Relaxed structures: HfBiZn

Films of HfBiZn with (110) faces were cut to different thicknesses. Each has the bulk's composition, and bare surfaces. Indices refer to the conventional cell of the ordered crystal (P4/mmm). The in-plane lattice was held at the bulk's, and all atoms relaxed.

HfBiZn (P4/mmm), relaxed in PBEsol:
{"group": "P4/mmm", "cell": {"a": 3.234, "c": 12.587}, "sites": [["Bi", "2h", 0.5, 0.5, 0.1873], ["Hf", "2g", 0, 0, 0.365], ["Zn", "1a", 0, 0, 0], ["Zn", "1d", 0.5, 0.5, 0.5]]}

The (110) surface of HfBiZn (P4/mmm), 4.6 Å film, relaxed in PBEsol:
12
Lattice="12.5948 0 0 0 4.573 0 0 0 15.2821" pbc="T T F"
Bi 3.309 0 5.738
Bi 9.286 0 5.738
Zn 6.297 0 5.976
Hf 4.71 2.287 6.67
Hf 7.885 2.287 6.67
Zn 0 0 7.143
Zn 0 2.287 8.139
Hf 4.71 0 8.612
Hf 7.885 0 8.612
Zn 6.297 2.287 9.306
Bi 3.309 2.287 9.545
Bi 9.286 2.287 9.545

The (110) surface of HfBiZn (P4/mmm), 6.8 Å film, relaxed in PBEsol:
18
Lattice="12.5948 0 0 0 4.573 0 0 0 17.5643" pbc="T T F"
Bi 3.552 0 5.498
Bi 9.043 0 5.498
Zn 6.297 0 6.254
Hf 4.693 2.287 6.618
Hf 7.901 2.287 6.618
Zn 0 2.287 7.49
Zn 0 0 8.782
Hf 4.581 0 8.782
Hf 8.013 0 8.782
Bi 2.634 2.287 8.782
Zn 6.297 2.287 8.782
Bi 9.961 2.287 8.782
Zn 0 2.287 10.075
Hf 4.693 2.287 10.946
Hf 7.901 2.287 10.946
Zn 6.297 0 11.31
Bi 3.552 0 12.067
Bi 9.043 0 12.067

The (110) surface of HfBiZn (P4/mmm), 9.1 Å film, relaxed in PBEsol:
24
Lattice="12.5948 0 0 0 4.573 0 0 0 19.8464" pbc="T T F"
Bi 3.189 0 5.88
Bi 9.406 0 5.88
Zn 0 0 6.151
Zn 6.297 0 6.591
Zn 0 2.287 6.853
Hf 4.587 2.287 6.875
Hf 8.008 2.287 6.875
Bi 2.19 2.287 8.749
Bi 10.404 2.287 8.749
Hf 4.469 0 8.893
Hf 8.125 0 8.893
Zn 6.297 2.287 8.987
Zn 6.297 0 10.86
Hf 4.469 2.287 10.954
Hf 8.125 2.287 10.954
Bi 2.19 0 11.097
Bi 10.404 0 11.097
Zn 0 0 12.994
Hf 4.587 0 12.971
Hf 8.008 0 12.971
Zn 6.297 2.287 13.255
Zn 0 2.287 13.695
Bi 3.189 2.287 13.966
Bi 9.406 2.287 13.966
